Relaxed structures from a DFT study of interstitial C in Dy2O3 (Ia-3)

They can include metastable forms and reference structures, such as a clean host or a free molecule. Learned potentials proposed many of the starting structures, and made any amorphous part.

A periodic cell (CDy32O48, charge +2), relaxed in r2SCAN:
81
Lattice="0 0 -10.5989 0 10.5989 0 10.5989 0 0" pbc="T T T"
Dy 7.889 2.276 -10.551
Dy 0.018 5.356 -10.585
Dy 7.951 7.62 -10.585
Dy 2.671 8.277 -10.582
Dy 5.308 10.59 -10.583
Dy 10.587 10.508 -10.539
O 3.804 1.37 -9.553
O 1.478 6.705 -9.586
O 6.804 3.924 -9.543
O 9.098 9.205 -9.517
O 1.041 3.798 -9.31
O 9.57 1.492 -9.226
O 3.962 4.258 -9.157
O 6.363 6.789 -9.23
O 4.259 9.11 -9.221
O 6.665 1.034 -9.087
O 9.24 6.335 -9.087
O 1.378 9.545 -9.062
Dy 5.292 2.656 -8.312
Dy 0.006 7.935 -8.287
Dy 2.413 5.368 -8.043
Dy 2.993 0.003 -7.94
Dy 7.625 5.302 -7.949
Dy 8.276 10.592 -7.943
Dy 0.041 2.671 -7.639
Dy 5.33 7.967 -7.616
O 3.969 6.381 -6.79
O 6.685 9.558 -6.757
O 1.383 1.074 -6.725
O 4.278 1.517 -6.676
O 6.319 3.805 -6.691
O 9.252 4.229 -6.726
O 1.104 6.831 -6.689
O 9.554 9.076 -6.658
O 1.67 3.995 -6.585
O 9.107 1.352 -6.353
O 6.822 6.67 -6.355
O 3.813 9.242 -6.354
Dy 2.736 2.426 -5.416
Dy 7.83 2.923 -5.402
Dy 0.141 5.348 -5.421
Dy 10.552 10.505 -5.384
Dy 5.325 5.337 -5.298
Dy 2.697 7.644 -5.298
Dy 7.938 8.257 -5.279
Dy 5.274 10.58 -5.286
C 0.224 3.035 -4.405
O 6.751 1.353 -4.264
O 3.843 3.966 -4.267
O 9.147 6.571 -4.265
O 1.509 9.316 -4.243
O 0.693 1.875 -3.991
O 9.658 3.346 -3.881
O 4.273 6.811 -3.923
O 6.345 9.094 -3.916
O 3.813 1.107 -3.824
O 6.766 4.218 -3.836
O 1.398 6.367 -3.835
O 9.236 9.535 -3.81
Dy 5.297 2.654 -3.001
Dy 0.015 7.938 -2.99
Dy 2.997 5.313 -2.65
Dy 8.256 5.345 -2.611
Dy 2.377 10.534 -2.583
Dy 7.603 10.586 -2.646
Dy 5.311 7.944 -2.301
Dy 10.557 2.594 -1.864
O 1.373 4.261 -1.489
O 6.698 6.345 -1.524
O 3.936 9.554 -1.504
O 9.19 0.967 -1.389
O 6.326 1.485 -1.377
O 4.275 3.819 -1.396
O 9.54 6.814 -1.381
O 1.069 9.074 -1.358
O 1.521 1.32 -1.034
O 9.062 3.94 -1.027
O 3.824 6.673 -1.035
O 6.794 9.222 -1.037
Dy 2.707 3.004 -0.002
Dy 5.331 5.298 -0.015

A periodic cell (CDy32O48, charge +4), relaxed in r2SCAN:
81
Lattice="0 0 -10.5989 0 10.5989 0 10.5989 0 0" pbc="T T T"
O 3.842 1.39 -9.594
O 6.765 3.912 -9.572
O 1.45 6.745 -9.543
O 9.12 9.177 -9.464
O 9.54 1.483 -9.267
O 1.013 3.843 -9.254
O 9.164 6.224 -9.154
O 6.312 6.786 -9.228
O 4.215 9.099 -9.241
O 6.641 1.042 -9.105
O 3.894 4.268 -9.116
O 1.205 9.804 -8.701
Dy 10.51 7.659 -8.373
Dy 5.289 2.71 -8.319
Dy 3.317 0.032 -7.979
Dy 8.212 0.077 -8.014
Dy 7.532 5.279 -7.956
Dy 2.305 5.274 -7.947
Dy 10.468 2.795 -7.682
Dy 5.306 7.903 -7.599
C 0.696 10.257 -7.597
O 1.212 0.717 -7.055
O 10.366 9.604 -6.996
O 9.187 4.297 -6.806
O 3.872 6.37 -6.791
O 4.228 1.514 -6.665
O 6.299 3.802 -6.679
O 0.958 6.776 -6.671
O 6.832 9.486 -6.737
O 9.117 1.384 -6.363
O 1.456 3.802 -6.402
O 6.741 6.648 -6.331
O 3.874 9.245 -6.344
Dy 5.323 0.026 -5.257
Dy 7.902 3.012 -5.302
Dy 5.253 5.297 -5.302
Dy 10.59 5.265 -5.26
Dy 2.619 7.65 -5.299
Dy 2.73 2.386 -5.227
Dy 7.759 8.185 -5.147
Dy 10.441 0.186 -4.955
O 6.811 1.37 -4.251
O 9.103 6.655 -4.26
O 3.781 3.931 -4.247
O 1.413 9.314 -4.247
O 1.098 1.58 -3.929
O 9.53 3.772 -3.935
O 4.219 6.813 -3.942
O 6.282 9.089 -3.902
O 9.139 9.502 -3.853
O 3.952 1.053 -3.793
O 6.644 4.267 -3.818
O 1.363 6.37 -3.817
Dy 5.31 2.676 -2.965
Dy 10.589 7.918 -2.984
Dy 2.975 5.308 -2.662
Dy 8.261 5.288 -2.656
Dy 2.343 0.008 -2.62
Dy 7.549 0.005 -2.635
Dy 0.001 2.702 -2.301
Dy 5.275 7.917 -2.307
O 9.219 1.023 -1.572
O 1.369 4.26 -1.519
O 6.651 6.339 -1.505
O 3.922 9.531 -1.5
O 6.346 1.497 -1.378
O 4.231 3.81 -1.38
O 9.526 6.805 -1.382
O 1.047 9.084 -1.293
O 9.095 3.918 -1.063
O 3.776 6.666 -1.051
O 1.452 1.345 -1.028
O 6.791 9.225 -1.044
Dy 5.308 0.007 -0.065
Dy 10.472 0.017 -0.135
Dy 10.58 5.277 -0.085
Dy 2.714 8.22 -0.076
Dy 7.917 2.343 -0.03
Dy 2.632 2.993 -0.018
Dy 5.286 5.284 -0.019
Dy 7.904 7.594 -0.016

A periodic cell (CDy32O48, atomic moments summing to 1.3 μB), relaxed in r2SCAN:
81
Lattice="0 0 -10.5989 0 10.5989 0 10.5989 0 0" pbc="T T T"
Dy 0.001 0.011 -10.592
Dy 7.924 2.3 -10.566
Dy 2.658 3.011 -10.595
Dy 0.005 5.352 -10.568
O 3.817 1.379 -9.581
O 1.502 6.694 -9.559
O 9.11 9.231 -9.566
O 6.787 3.94 -9.541
O 4.274 9.089 -9.26
O 9.556 1.503 -9.207
O 1.039 3.818 -9.232
O 6.358 6.788 -9.231
O 6.667 1.036 -9.117
O 3.934 4.262 -9.105
O 9.226 6.36 -9.09
O 1.386 9.549 -9.106
Dy 5.321 2.658 -8.313
Dy 0.009 7.941 -8.307
Dy 2.323 5.322 -7.961
Dy 3.032 10.584 -7.982
Dy 8.274 10.592 -7.971
Dy 7.628 5.287 -7.942
Dy 0.027 2.639 -7.601
Dy 5.311 7.939 -7.622
O 1.419 1.027 -6.856
O 9.252 4.235 -6.77
O 3.945 6.34 -6.797
O 6.677 9.533 -6.806
O 4.341 1.453 -6.729
O 6.368 3.782 -6.663
O 1.049 6.805 -6.664
O 9.514 9.047 -6.721
O 9.123 1.331 -6.366
O 1.555 3.951 -6.401
O 6.802 6.652 -6.365
O 3.817 9.214 -6.362
Dy 0.007 10.455 -5.464
Dy 2.81 2.383 -5.426
Dy 7.987 2.969 -5.277
Dy 0.042 5.255 -5.27
Dy 5.336 5.303 -5.297
Dy 2.674 7.599 -5.304
Dy 7.942 8.255 -5.303
Dy 5.323 10.575 -5.301
O 6.819 1.358 -4.252
O 3.855 3.947 -4.272
O 9.123 6.639 -4.272
O 1.529 9.245 -4.273
C 1.063 1.78 -4.074
O 9.542 3.823 -3.856
O 4.275 6.792 -3.929
O 6.352 9.089 -3.932
O 9.208 9.463 -3.853
O 3.952 1.048 -3.837
O 6.692 4.248 -3.803
O 1.394 6.349 -3.805
O 0.091 1.079 -3.578
Dy 5.317 2.64 -2.997
Dy 0.009 7.951 -3.003
Dy 3.005 5.293 -2.656
Dy 8.28 5.331 -2.654
Dy 7.661 10.597 -2.664
Dy 2.319 0.014 -2.648
Dy 5.301 7.957 -2.316
Dy 10.509 2.774 -2.116
O 6.663 6.362 -1.498
O 3.912 9.574 -1.525
O 9.167 1.055 -1.384
O 6.342 1.497 -1.38
O 4.262 3.806 -1.379
O 1.38 4.331 -1.44
O 9.553 6.825 -1.374
O 1.049 9.119 -1.382
O 1.488 1.408 -1.052
O 3.804 6.679 -1.053
O 6.8 9.233 -1.062
O 9.054 3.989 -0.97
Dy 5.304 0.006 -0.033
Dy 5.304 5.311 -0.004
Dy 7.945 7.621 -0.004
Dy 2.649 8.298 -0.018

A periodic cell (CDy32O48, charge -2), relaxed in r2SCAN:
81
Lattice="0 0 -10.5989 0 10.5989 0 10.5989 0 0" pbc="T T T"
Dy 7.941 2.309 -10.573
Dy 2.644 3.017 -10.596
Dy 10.595 5.336 -10.591
O 3.831 1.389 -9.581
O 1.492 6.696 -9.574
O 9.109 9.224 -9.559
O 6.784 3.95 -9.538
O 4.285 9.088 -9.266
O 9.556 1.512 -9.203
O 1.033 3.833 -9.237
O 6.359 6.794 -9.237
O 6.671 1.042 -9.111
O 3.939 4.27 -9.106
O 9.224 6.366 -9.093
O 1.396 9.531 -9.119
Dy 5.31 2.65 -8.303
Dy 0.014 7.961 -8.289
Dy 8.301 0 -7.958
Dy 2.32 5.331 -7.973
Dy 3.034 10.596 -7.982
Dy 7.627 5.296 -7.942
Dy 0.038 2.643 -7.596
Dy 5.314 7.95 -7.622
O 1.411 1.03 -6.968
O 9.248 4.259 -6.769
O 3.948 6.35 -6.815
O 6.692 9.531 -6.819
O 4.343 1.441 -6.727
O 6.364 3.797 -6.672
O 1.045 6.789 -6.664
O 9.543 9.091 -6.707
O 9.086 1.372 -6.376
O 1.566 3.974 -6.439
O 6.803 6.657 -6.37
O 3.826 9.21 -6.364
Dy 2.699 2.33 -5.35
Dy 0.045 0.026 -5.349
Dy 7.977 2.991 -5.286
Dy 5.314 5.297 -5.306
Dy 2.658 7.602 -5.309
Dy 7.977 8.268 -5.318
Dy 5.325 10.59 -5.303
Dy 0.07 5.198 -5.246
O 6.846 1.366 -4.255
O 3.867 3.945 -4.274
O 9.138 6.632 -4.289
O 1.523 9.194 -4.293
C 1.108 1.716 -4.049
O 9.466 3.841 -3.858
O 4.264 6.791 -3.938
O 6.348 9.079 -3.946
O 4.04 1.009 -3.812
O 6.67 4.272 -3.809
O 1.4 6.331 -3.806
O 9.167 9.43 -3.826
O 0.144 0.88 -3.356
Dy 5.313 2.635 -3.009
Dy 0.017 7.968 -3.022
Dy 7.672 0 -2.663
Dy 2.251 0.1 -2.719
Dy 2.998 5.258 -2.671
Dy 8.28 5.333 -2.658
Dy 5.282 7.974 -2.326
Dy 10.565 2.715 -2.226
O 6.653 6.372 -1.498
O 3.921 9.57 -1.515
O 6.337 1.509 -1.377
O 4.271 3.801 -1.377
O 1.386 4.336 -1.438
O 9.543 6.826 -1.382
O 1.025 9.098 -1.374
O 9.128 1.03 -1.348
O 3.798 6.666 -1.062
O 6.801 9.234 -1.065
O 9.053 3.991 -0.992
O 1.491 1.411 -0.947
Dy 0.006 0.016 -0.013
Dy 5.297 0.012 -0.045
Dy 5.301 5.311 -0.01
Dy 7.95 7.625 -0.007
Dy 2.643 8.313 -0.044

A periodic cell (CDy32O48, charge -1, atomic moments summing to 0.6 μB), relaxed in r2SCAN:
81
Lattice="0 0 -10.5989 0 10.5989 0 10.5989 0 0" pbc="T T T"
Dy -0.001 0.012 -10.593
Dy 7.932 2.305 -10.574
Dy 2.655 3.015 -10.594
Dy 0.002 5.345 -10.576
O 3.827 1.382 -9.583
O 1.504 6.693 -9.558
O 9.106 9.228 -9.556
O 6.783 3.946 -9.54
O 4.281 9.085 -9.269
O 9.55 1.507 -9.206
O 1.039 3.827 -9.232
O 6.356 6.793 -9.235
O 6.67 1.038 -9.114
O 3.935 4.264 -9.106
O 9.225 6.366 -9.088
O 1.393 9.534 -9.115
Dy 5.317 2.653 -8.305
Dy 0.012 7.953 -8.292
Dy 8.292 -0.001 -7.953
Dy 2.32 5.322 -7.961
Dy 3.034 10.591 -7.989
Dy 7.627 5.292 -7.942
Dy 0.025 2.646 -7.615
Dy 5.313 7.944 -7.621
O 1.416 1.044 -6.95
O 9.247 4.251 -6.772
O 3.947 6.342 -6.804
O 6.681 9.538 -6.809
O 4.338 1.448 -6.724
O 6.371 3.787 -6.667
O 1.052 6.795 -6.664
O 9.535 9.075 -6.71
O 9.12 1.357 -6.365
O 1.546 3.95 -6.404
O 6.805 6.659 -6.37
O 3.817 9.212 -6.363
Dy 2.738 2.346 -5.395
Dy 0.06 10.548 -5.401
Dy 7.988 2.976 -5.28
Dy 0.049 5.237 -5.257
Dy 5.33 5.296 -5.302
Dy 2.668 7.597 -5.304
Dy 7.965 8.268 -5.308
Dy 5.319 10.582 -5.301
O 6.825 1.36 -4.256
O 3.873 3.942 -4.284
O 9.127 6.636 -4.278
O 1.526 9.214 -4.266
C 1.083 1.73 -4.049
O 9.518 3.833 -3.867
O 4.272 6.789 -3.934
O 6.348 9.087 -3.939
O 3.973 1.032 -3.823
O 6.687 4.256 -3.803
O 1.398 6.339 -3.805
O 9.189 9.436 -3.829
O 0.035 1.044 -3.512
Dy 5.313 2.637 -3.007
Dy 0.009 7.952 -3.008
Dy 2.291 0.047 -2.672
Dy 3 5.262 -2.671
Dy 8.284 5.326 -2.654
Dy 7.671 10.596 -2.666
Dy 5.293 7.963 -2.324
Dy 10.555 2.742 -2.166
O 6.66 6.365 -1.499
O 3.911 9.578 -1.53
O 9.147 1.034 -1.356
O 6.339 1.501 -1.382
O 4.269 3.8 -1.38
O 1.395 4.343 -1.423
O 9.551 6.825 -1.373
O 1.042 9.118 -1.383
O 3.802 6.672 -1.064
O 6.8 9.233 -1.064
O 1.484 1.403 -1.001
O 9.059 3.993 -0.982
Dy 5.305 0.011 -0.039
Dy 5.302 5.311 -0.009
Dy 7.948 7.623 -0.005
Dy 2.646 8.301 -0.031

A periodic cell (CDy32O48, charge +1, atomic moments summing to 0.7 μB), relaxed in r2SCAN:
81
Lattice="0 0 -10.5989 0 10.5989 0 10.5989 0 0" pbc="T T T"
Dy 5.299 0.008 -10.596
Dy 7.92 2.289 -10.563
Dy 2.694 3.014 -10.581
Dy 0.012 5.346 -10.567
Dy 7.956 7.624 -10.592
Dy 2.66 8.292 -10.592
Dy 10.593 10.553 -10.55
O 1.476 6.717 -9.585
O 3.808 1.378 -9.545
O 6.809 3.929 -9.542
O 9.109 9.214 -9.538
O 1.044 3.808 -9.276
O 9.566 1.497 -9.216
O 6.362 6.796 -9.237
O 4.259 9.114 -9.231
O 6.661 1.041 -9.098
O 3.97 4.267 -9.145
O 9.232 6.356 -9.088
O 1.378 9.55 -9.069
Dy 5.293 2.657 -8.293
Dy 0.006 7.938 -8.274
Dy 2.405 5.374 -8.036
Dy 8.267 10.584 -7.955
Dy 2.993 0.015 -7.936
Dy 7.631 5.303 -7.943
Dy 0.036 2.666 -7.604
Dy 5.323 7.966 -7.619
O 9.256 4.242 -6.751
O 3.969 6.381 -6.792
O 6.67 9.557 -6.763
O 1.375 1.053 -6.747
O 4.252 1.529 -6.661
O 6.337 3.808 -6.687
O 1.089 6.802 -6.671
O 9.528 9.069 -6.67
O 1.694 3.997 -6.585
O 9.078 1.33 -6.381
O 6.812 6.67 -6.357
O 3.808 9.241 -6.356
Dy 2.647 2.429 -5.358
Dy 7.88 2.916 -5.384
Dy 0.176 5.249 -5.356
Dy 10.545 10.523 -5.373
Dy 5.324 5.322 -5.301
Dy 2.684 7.633 -5.301
Dy 7.94 8.252 -5.284
Dy 5.267 10.596 -5.289
C 0.32 2.983 -4.401
O 6.758 1.353 -4.262
O 3.851 3.958 -4.264
O 9.15 6.563 -4.262
O 1.503 9.298 -4.251
O 0.657 1.677 -3.97
O 9.64 3.356 -3.931
O 4.274 6.805 -3.926
O 6.343 9.102 -3.92
O 3.825 1.099 -3.812
O 6.756 4.223 -3.829
O 1.41 6.379 -3.815
O 9.224 9.518 -3.811
Dy 5.298 2.654 -3.005
Dy 0.009 7.931 -2.999
Dy 2.993 5.299 -2.654
Dy 8.268 5.33 -2.618
Dy 2.341 10.561 -2.601
Dy 7.615 10.598 -2.647
Dy 5.305 7.952 -2.309
Dy 0.005 2.652 -1.982
O 6.701 6.348 -1.529
O 3.918 9.566 -1.516
O 9.21 1.002 -1.413
O 6.339 1.494 -1.378
O 4.277 3.813 -1.389
O 1.397 4.298 -1.431
O 9.545 6.811 -1.377
O 1.054 9.091 -1.366
O 1.529 1.348 -1.026
O 9.078 3.949 -1.025
O 3.824 6.678 -1.038
O 6.79 9.23 -1.041
Dy 5.333 5.298 -0.017

A periodic cell (CDy32O48, charge +3, atomic moments summing to 0.6 μB), relaxed in r2SCAN:
81
Lattice="0 0 -10.5989 0 10.5989 0 10.5989 0 0" pbc="T T T"
O 3.877 1.403 -9.611
O 6.783 3.927 -9.561
O 1.418 6.751 -9.516
O 9.144 9.176 -9.493
O 9.537 1.464 -9.256
O 1.014 3.832 -9.255
O 4.221 9.098 -9.251
O 9.157 6.197 -9.203
O 6.301 6.8 -9.226
O 6.663 1.028 -9.097
O 3.901 4.267 -9.11
O 1.276 9.872 -8.765
Dy 5.317 2.72 -8.317
Dy 10.413 7.668 -8.275
Dy 8.213 0.006 -7.982
Dy 3.372 0.054 -7.984
Dy 2.292 5.283 -7.946
Dy 7.548 5.337 -7.929
Dy 10.459 2.793 -7.684
Dy 5.283 7.906 -7.591
C 0.793 10.323 -7.648
O 1.28 0.808 -7.122
O 10.5 9.65 -7.02
O 9.172 4.282 -6.807
O 3.864 6.355 -6.784
O 6.694 9.539 -6.756
O 4.239 1.541 -6.657
O 6.31 3.813 -6.675
O 1.017 6.757 -6.665
O 9.116 1.36 -6.362
O 1.438 3.81 -6.393
O 6.667 6.645 -6.303
O 3.824 9.247 -6.338
Dy 7.9 3.001 -5.299
Dy 5.23 5.282 -5.299
Dy 10.553 5.304 -5.284
Dy 2.606 7.638 -5.296
Dy 5.317 0.001 -5.247
Dy 2.713 2.381 -5.233
Dy 7.808 8.136 -5.231
Dy 10.443 0.14 -4.977
O 6.799 1.37 -4.252
O 3.76 3.92 -4.232
O 9.071 6.64 -4.216
O 1.417 9.297 -4.235
O 1.079 1.557 -3.943
O 9.524 3.775 -3.941
O 4.208 6.803 -3.933
O 6.29 9.101 -3.91
O 3.931 1.064 -3.779
O 6.634 4.255 -3.817
O 1.344 6.357 -3.809
O 9.148 9.496 -3.832
Dy 5.305 2.667 -2.96
Dy 10.577 7.911 -2.978
Dy 2.968 5.31 -2.655
Dy 7.551 10.59 -2.655
Dy 8.248 5.27 -2.643
Dy 2.339 10.597 -2.62
Dy 10.594 2.698 -2.312
Dy 5.282 7.92 -2.322
O 9.216 1.027 -1.567
O 1.373 4.246 -1.521
O 6.645 6.337 -1.497
O 3.924 9.526 -1.496
O 6.353 1.496 -1.375
O 4.234 3.813 -1.376
O 9.522 6.794 -1.384
O 1.045 9.08 -1.296
O 9.104 3.906 -1.059
O 6.799 9.219 -1.052
O 1.459 1.348 -1.035
O 3.769 6.668 -1.041
Dy 10.473 0.018 -0.136
Dy 10.591 5.292 -0.076
Dy 2.692 8.213 -0.057
Dy 5.327 10.597 -0.068
Dy 7.925 2.337 -0.015
Dy 2.638 2.994 -0.013
Dy 5.289 5.288 -0.007
Dy 7.911 7.586 -0.013

A periodic cell (CDy32O48, charge +2), relaxed in r2SCAN:
81
Lattice="0 0 -10.5989 0 10.5989 0 10.5989 0 0" pbc="T T T"
O 3.798 1.383 -9.59
O 6.789 3.925 -9.587
O 1.486 6.696 -9.628
O 9.088 9.242 -9.584
O 9.534 1.52 -9.252
O 6.35 6.781 -9.271
O 4.25 9.122 -9.275
O 1.073 3.836 -9.158
O 3.929 4.263 -9.175
O 6.658 1.053 -9.143
O 9.221 6.357 -9.132
O 1.358 9.563 -9.133
Dy 5.293 2.654 -8.321
Dy 10.575 7.965 -8.329
Dy 2.358 5.417 -8.105
Dy 7.625 5.297 -8.012
Dy 2.996 10.569 -8.014
Dy 8.258 10.592 -7.988
Dy 10.518 2.592 -7.696
Dy 5.319 7.991 -7.689
O 1.338 1.058 -6.86
O 4.011 6.392 -6.937
O 9.295 4.252 -6.818
O 6.671 9.57 -6.817
O 4.268 1.44 -6.715
O 6.348 3.829 -6.696
O 1.023 6.751 -6.725
O 9.533 9.091 -6.711
O 9.074 1.367 -6.389
O 6.837 6.693 -6.402
O 3.788 9.209 -6.369
O 1.855 4.034 -6.104
Dy 5.411 5.429 -5.386
Dy 2.635 1.977 -5.335
Dy 7.938 2.981 -5.33
C 2.639 4.775 -5.313
Dy 10.475 5.427 -5.265
Dy 2.634 7.519 -5.326
Dy 7.936 8.319 -5.331
Dy 5.317 10.552 -5.331
Dy 10.551 10.551 -5.331
O 3.451 4.017 -4.58
O 6.794 1.367 -4.273
O 9.034 6.689 -4.264
O 1.48 9.217 -4.29
O 0.998 1.446 -3.954
O 9.53 3.831 -3.962
O 6.334 9.093 -3.954
O 4.259 6.748 -3.929
O 3.929 1.065 -3.809
O 6.584 4.251 -3.835
O 9.193 9.575 -3.847
O 1.254 6.418 -3.694
Dy 5.348 2.601 -2.967
Dy 10.542 8.002 -2.963
Dy 2.276 10.572 -2.651
Dy 7.608 10.594 -2.673
Dy 8.248 5.3 -2.648
Dy 2.91 5.428 -2.557
Dy 10.578 2.651 -2.337
Dy 5.296 7.963 -2.334
O 9.209 1.052 -1.517
O 4.196 3.838 -1.504
O 1.343 4.259 -1.486
O 6.651 6.357 -1.526
O 3.913 9.563 -1.531
O 6.331 1.522 -1.412
O 9.518 6.783 -1.387
O 1.02 9.128 -1.386
O 1.474 1.383 -1.072
O 9.082 3.925 -1.073
O 6.781 9.242 -1.075
O 3.787 6.7 -1.034
Dy 5.284 0.011 -0.034
Dy 10.583 0.011 -0.028
Dy 7.934 2.313 -0.032
Dy 2.635 2.994 -0.032
Dy 5.315 5.3 -0.042
Dy 10.556 5.299 -0.02
Dy 7.934 7.625 -0.03
Dy 2.635 8.332 -0.031

A periodic cell (CDy32O48, atomic moments summing to 1.3 μB), relaxed in r2SCAN:
81
Lattice="0 0 -10.5989 0 10.5989 0 10.5989 0 0" pbc="T T T"
Dy 7.922 2.323 -10.597
Dy 2.616 2.99 -10.591
Dy 7.919 7.605 -10.593
Dy 5.183 5.366 -10.549
O 3.792 1.379 -9.579
O 6.753 3.956 -9.567
C 1.671 6.572 -9.649
O 9.088 9.22 -9.543
O 9.523 1.485 -9.224
O 1.013 3.764 -9.182
O 6.318 6.806 -9.219
O 2.858 6.854 -9.168
O 4.326 9.228 -9.247
O 6.673 1.06 -9.113
O 3.904 4.172 -9.059
O 9.22 6.352 -9.087
O 1.367 9.534 -9.133
Dy 5.299 2.638 -8.286
Dy 10.558 7.966 -8.261
Dy 2.978 0.007 -7.97
Dy 8.244 10.584 -7.954
Dy 7.57 5.302 -7.946
Dy 2.356 5.118 -7.765
Dy 10.542 2.616 -7.584
Dy 5.196 7.915 -7.636
O 1.34 1.021 -6.798
O 9.181 4.243 -6.792
O 6.617 9.527 -6.823
O 4.222 1.492 -6.681
O 6.321 3.803 -6.661
O 3.914 6.268 -6.677
O 1.026 6.734 -6.693
O 9.523 9.086 -6.675
O 6.755 6.674 -6.354
O 3.754 9.209 -6.363
O 9.052 1.347 -6.339
O 1.404 3.856 -6.235
Dy 2.627 2.274 -5.279
Dy 7.908 2.979 -5.292
Dy 5.3 5.303 -5.254
Dy 10.53 5.296 -5.282
Dy 2.616 7.588 -5.298
Dy 7.902 8.283 -5.313
Dy 5.268 10.586 -5.316
Dy 10.568 10.581 -5.303
O 6.744 1.368 -4.267
O 1.458 9.218 -4.271
O 3.768 3.925 -4.247
O 9.045 6.671 -4.241
O 6.329 9.111 -3.953
O 1.006 1.476 -3.931
O 9.508 3.796 -3.92
O 4.232 6.805 -3.924
O 3.901 1.046 -3.815
O 6.65 4.23 -3.773
O 1.326 6.346 -3.807
O 9.197 9.547 -3.811
Dy 5.259 2.659 -2.978
Dy 10.563 7.946 -2.98
Dy 2.266 0.02 -2.687
Dy 7.591 0.013 -2.668
Dy 2.949 5.318 -2.644
Dy 8.247 5.295 -2.635
Dy 10.568 2.64 -2.321
Dy 5.311 7.952 -2.335
O 3.968 9.636 -1.566
O 9.203 1.043 -1.495
O 1.322 4.234 -1.5
O 6.634 6.338 -1.471
O 6.352 1.535 -1.39
O 4.21 3.84 -1.355
O 9.523 6.777 -1.358
O 1.022 9.146 -1.414
O 9.067 3.908 -1.057
O 3.79 6.755 -1.137
O 6.808 9.237 -1.063
O 1.473 1.369 -1.049
Dy 2.751 8.493 -0.118
Dy 10.57 0 -0.006
Dy 5.33 0.052 -0.017
Dy 10.511 5.223 -0.002

A periodic cell (CDy32O48, charge -1, atomic moments summing to 0.7 μB), relaxed in r2SCAN:
81
Lattice="0 0 -10.5989 0 10.5989 0 10.5989 0 0" pbc="T T T"
Dy 2.639 2.958 -10.584
Dy 5.329 5.268 -10.574
O 3.797 1.333 -9.558
O 1.49 6.667 -9.578
O 9.084 9.223 -9.568
O 6.821 3.895 -9.533
O 1.024 3.814 -9.253
O 4.211 9.064 -9.278
O 9.515 1.51 -9.238
O 6.348 6.774 -9.226
O 6.651 1.019 -9.14
O 3.926 4.225 -9.085
O 9.237 6.325 -9.134
O 1.355 9.53 -9.135
Dy 5.295 2.62 -8.297
Dy 10.588 7.936 -8.317
Dy 2.285 5.289 -7.965
Dy 7.616 5.29 -7.956
Dy 2.966 10.563 -7.984
Dy 8.269 10.593 -7.978
Dy 10.577 2.665 -7.632
Dy 5.261 7.925 -7.643
O 1.353 1.043 -6.846
O 9.201 4.239 -6.803
O 3.903 6.33 -6.804
O 6.623 9.55 -6.844
O 4.233 1.473 -6.693
O 6.329 3.791 -6.69
O 1.041 6.792 -6.694
O 9.53 9.095 -6.71
O 9.079 1.368 -6.378
O 1.471 3.913 -6.385
O 6.763 6.669 -6.383
O 3.769 9.2 -6.365
Dy 2.63 2.313 -5.325
Dy 7.933 2.976 -5.319
Dy 5.285 5.284 -5.321
Dy 10.569 5.308 -5.292
Dy 2.625 7.593 -5.301
Dy 7.902 8.302 -5.339
Dy 5.259 10.578 -5.318
Dy 10.582 10.597 -5.345
O 6.767 1.353 -4.288
O 3.852 3.864 -4.295
O 8.962 6.684 -4.283
O 1.456 9.232 -4.285
O 1.029 1.494 -3.963
O 9.505 3.774 -3.951
O 4.259 6.767 -3.929
O 6.309 9.097 -3.947
O 9.149 9.639 -3.894
O 3.906 1.019 -3.83
O 6.652 4.233 -3.816
C 1.262 6.26 -3.639
Dy 5.297 2.606 -3.024
Dy 10.453 8.027 -2.978
Dy 7.577 0.001 -2.671
Dy 8.268 5.29 -2.675
Dy 2.266 10.592 -2.674
Dy 3.118 5.205 -2.583
O 1.605 6.773 -2.406
Dy 0.01 2.658 -2.335
Dy 5.298 7.914 -2.307
O 9.213 1.048 -1.523
O 1.426 4.157 -1.476
O 6.669 6.306 -1.496
O 3.901 9.532 -1.544
O 6.336 1.47 -1.39
O 9.47 6.804 -1.382
O 0.963 9.22 -1.385
O 4.31 3.717 -1.331
O 1.49 1.369 -1.052
O 9.119 3.926 -1.068
O 6.782 9.208 -1.063
O 3.929 6.658 -0.955
Dy 0.051 5.339 -0.109
Dy 2.59 8.245 -0.12
Dy 10.587 0.022 -0.005
Dy 7.946 2.304 -0.027
Dy 7.933 7.593 -0.001
Dy 5.271 10.569 -0.024
